Relaxed structures: LaPdInGa2

Biaxial strain was applied to LaPdInGa2 in the (100) plane. Positive strain is tensile. Indices refer to the conventional cell of the ordered crystal (Imm2). On the tetragonal axes of the simpler crystal in which Pd and Ga aren't told apart, (100) is of the type {100}. The atoms and the rest of the lattice relaxed, so that the only stress is the imposed one.

LaPdInGa2 (Imm2), +1.5% biaxial strain in the (100) plane, relaxed in r2SCAN (VASP):
{"group": "Imm2", "cell": {"a": 4.322, "b": 4.553, "c": 11.191}, "sites": [["Ga", "2a", 0, 0, 0.4109], ["Ga", "2b", 0, 0.5, 0.2522], ["In", "2b", 0, 0.5, 0.7542], ["La", "2a", 0, 0, 0.9938], ["Pd", "2a", 0, 0, 0.6311]]}

LaPdInGa2 (Imm2), +1.5% biaxial strain in the (100) plane, relaxed in PBEsol (GPAW):
{"group": "Imm2", "cell": {"a": 4.274, "b": 4.528, "c": 11.075}, "sites": [["Ga", "2a", 0, 0, 0.4112], ["Ga", "2b", 0, 0.5, 0.2535], ["In", "2b", 0, 0.5, 0.7533], ["La", "2a", 0, 0, 0.9928], ["Pd", "2a", 0, 0, 0.6314]]}

LaPdInGa2 (Imm2), +3% biaxial strain in the (100) plane, relaxed in r2SCAN (VASP):
{"group": "Imm2", "cell": {"a": 4.264, "b": 4.621, "c": 11.357}, "sites": [["Ga", "2a", 0, 0, 0.4127], ["Ga", "2b", 0, 0.5, 0.2545], ["In", "2b", 0, 0.5, 0.7524], ["La", "2a", 0, 0, 0.9911], ["Pd", "2a", 0, 0, 0.6315]]}

LaPdInGa2 (Imm2), +3% biaxial strain in the (100) plane, relaxed in PBEsol (GPAW):
{"group": "Imm2", "cell": {"a": 4.213, "b": 4.595, "c": 11.239}, "sites": [["Ga", "2a", 0, 0, 0.4128], ["Ga", "2b", 0, 0.5, 0.2559], ["In", "2b", 0, 0.5, 0.7512], ["La", "2a", 0, 0, 0.9908], ["Pd", "2a", 0, 0, 0.6315]]}

LaPdInGa2 (Imm2), +4.5% biaxial strain in the (100) plane, relaxed in r2SCAN (VASP):
{"group": "Imm2", "cell": {"a": 4.205, "b": 4.688, "c": 11.522}, "sites": [["Ga", "2a", 0, 0, 0.4146], ["Ga", "2b", 0, 0.5, 0.2558], ["In", "2b", 0, 0.5, 0.7508], ["La", "2a", 0, 0, 0.9891], ["Pd", "2a", 0, 0, 0.6318]]}

LaPdInGa2 (Imm2), +4.5% biaxial strain in the (100) plane, relaxed in PBEsol (GPAW):
{"group": "Imm2", "cell": {"a": 4.139, "b": 4.662, "c": 11.402}, "sites": [["Ga", "2a", 0, 0, 0.4144], ["Ga", "2b", 0, 0.5, 0.2581], ["In", "2b", 0, 0.5, 0.7488], ["La", "2a", 0, 0, 0.9896], ["Pd", "2a", 0, 0, 0.6314]]}

LaPdInGa2 (Imm2), +4.5% biaxial strain in the (100) plane, other dimensions held, relaxed in r2SCAN (VASP):
{"group": "Imm2", "cell": {"a": 4.375, "b": 4.688, "c": 11.522}, "sites": [["Ga", "2a", 0, 0, 0.4152], ["Ga", "2b", 0, 0.5, 0.2504], ["In", "2b", 0, 0.5, 0.7532], ["La", "2a", 0, 0, 0.9895], ["Pd", "2a", 0, 0, 0.6338]]}

LaPdInGa2 (Imm2), +4.5% biaxial strain in the (100) plane, other dimensions held, relaxed in PBEsol (GPAW):
{"group": "Imm2", "cell": {"a": 4.336, "b": 4.662, "c": 11.402}, "sites": [["Ga", "2a", 0, 0, 0.4152], ["Ga", "2b", 0, 0.5, 0.2519], ["In", "2b", 0, 0.5, 0.7522], ["La", "2a", 0, 0, 0.9891], ["Pd", "2a", 0, 0, 0.6338]]}
